Relaxed structures: Pt4SiGe3

In Pt4SiGe3, every Pt atom was replaced by Co or Pd. Each began in the structure of Pt4SiGe3, and the atoms and the lattice relaxed within its symmetry.

Pt4SiGe3 (Pm), relaxed in optB88-vdW (CP2K):
{"group": "Pm", "cell": {"a": 5.872, "b": 3.741, "c": 6.155, "beta": 90.18}, "sites": [["Ge", "1a", 0.3101, 0, 0.0885], ["Ge", "1a", 0.8127, 0, 0.4089], ["Ge", "1b", 0.191, 0.5, 0.5899], ["Pt", "1a", 0.5144, 0, 0.7076], ["Pt", "1a", 0.9968, 0, 0.8081], ["Pt", "1b", 0.4984, 0.5, 0.3032], ["Pt", "1b", 0.9879, 0.5, 0.1812], ["Si", "1b", 0.6887, 0.5, 0.9126]]}

Pd4SiGe3 (Pm), relaxed in optB88-vdW (CP2K):
{"group": "Pm", "cell": {"a": 5.861, "b": 3.617, "c": 6.308, "beta": 90.01}, "sites": [["Ge", "1a", 0.1922, 0, 0.4169], ["Ge", "1b", 0.31, 0.5, 0.9206], ["Ge", "1b", 0.8122, 0.5, 0.5825], ["Pd", "1a", 0.5047, 0, 0.6972], ["Pd", "1a", 0.9956, 0, 0.8162], ["Pd", "1b", 0.5063, 0.5, 0.2981], ["Pd", "1b", 0.9873, 0.5, 0.1873], ["Si", "1a", 0.6918, 0, 0.0811]]}

Co4SiGe3 (Pm), held on the lattice of Pt4SiGe3, relaxed in PBEsol (VASP):
{"group": "Pm", "cell": {"a": 5.71, "b": 3.68, "c": 6.036, "beta": 90.19}, "sites": [["Co", "1a", 0.5191, 0, 0.7301], ["Co", "1a", 0.9925, 0, 0.7911], ["Co", "1b", 0.4982, 0.5, 0.2739], ["Co", "1b", 0.9889, 0.5, 0.2051], ["Ge", "1a", 0.2847, 0, 0.0884], ["Ge", "1a", 0.788, 0, 0.4108], ["Ge", "1b", 0.2141, 0.5, 0.5892], ["Si", "1b", 0.7146, 0.5, 0.9114]]}

Co4SiGe3 (Pm), held on the lattice of Pt4SiGe3, relaxed in r2SCAN (VASP):
{"group": "Pm", "cell": {"a": 5.75, "b": 3.686, "c": 6.078, "beta": 90.15}, "sites": [["Co", "1a", 0.0043, 0, 0.7878], ["Co", "1a", 0.531, 0, 0.7326], ["Co", "1b", 0.4876, 0.5, 0.2726], ["Co", "1b", 0.9789, 0.5, 0.2075], ["Ge", "1a", 0.2859, 0, 0.0864], ["Ge", "1a", 0.7906, 0, 0.4132], ["Ge", "1b", 0.2086, 0.5, 0.5863], ["Si", "1b", 0.713, 0.5, 0.9136]]}

Co4SiGe3 (Pm), held on the lattice of Pt4SiGe3, relaxed in optB88-vdW (CP2K):
{"group": "Pm", "cell": {"a": 5.873, "b": 3.742, "c": 6.156, "beta": 90.17}, "sites": [["Co", "1a", 0.5345, 0, 0.7429], ["Co", "1a", 0.9961, 0, 0.7903], ["Co", "1b", 0.4913, 0.5, 0.2627], ["Co", "1b", 0.9777, 0.5, 0.2062], ["Ge", "1a", 0.2723, 0, 0.0898], ["Ge", "1a", 0.7778, 0, 0.4111], ["Ge", "1b", 0.2234, 0.5, 0.5881], ["Si", "1b", 0.7269, 0.5, 0.9089]]}
